Crystal record: TiCuAg (P6/mmm)

TiCuAg was derived from NbAu2 (P6/mmm) by replacing Nb by Ti, then making a 2 + 2 superlattice of Au and Cu (0001) planes, then replacing Au by Ag.

How was it computed?
r2SCAN: meta-GGA DFT (VASP), gave the structure
PBEsol: plane-wave DFT (VASP), relaxed for itself
PET-OMAD-S: machine-learned potential, relaxed for itself

Computing times, on virtual CPUs of a shared Intel Xeon server
Method | k-points | One run
r2SCAN (VASP) | 8×8×3 | not given
r2SCAN (GPAW) | 8×8×3 | 7.5 min on 8 CPUs
PBEsol (VASP) | 8×8×3 | not given
TM (VASP) | 8×8×3 | not given
PET-OMAD-S | n/a | under 1 s on 1 CPU
One run is the wall time to compute the 12-atom cell from scratch, at fixed geometry with those k-points, plus any analysis of its bands, orbitals and charges, which differs between methods.

The density of states is a broadened average over interpolated bands, and can be 20% or more from the value at the Fermi level itself.

Where are the atoms?
The crystal is hexagonal (P6/mmm). Its primitive cell in fractional coordinates:
a, b, c = 4.477, 4.477, 10.438 Å; α, β, γ = 90°, 90°, 120°
Ti 0 0 0.0164
Ti 0 0 0.25
Ti 0 0 0.4836
Ti 0 0 0.75
Cu 0.3333 0.6667 0.1336
Cu 0.3333 0.6667 0.3664
Cu 0.6667 0.3333 0.1336
Cu 0.6667 0.3333 0.3664
Ag 0.3333 0.6667 0.6166
Ag 0.3333 0.6667 0.8834
Ag 0.6667 0.3333 0.6166
Ag 0.6667 0.3333 0.8834

What does the calculation predict?
Property | Method and value
Formation energy (eV/atom) | r2SCAN gives 0.066, PBEsol gives 0.018, PET-OMAD-S gives 0.010
Volume per atom (Å³) | r2SCAN gives 15.10, PBEsol gives 14.71, PET-OMAD-S gives 14.73
Bulk modulus (GPa) | PET-OMAD-S gives 132
Density of states within 0.4 eV of E_F (states/eV per atom) | r2SCAN gives 0.71, PBEsol gives 0.74

It has no band gap in r2SCAN, and the states at the Fermi level are mainly Ti d. The force field EAM disagrees on the volume per atom, giving 16.16 Å³.

What is known of its stability?
At 0 K, PET-OMAD-S finds no imaginary vibration in a supercell of 48 atoms. In r2SCAN it is unstable against its elements.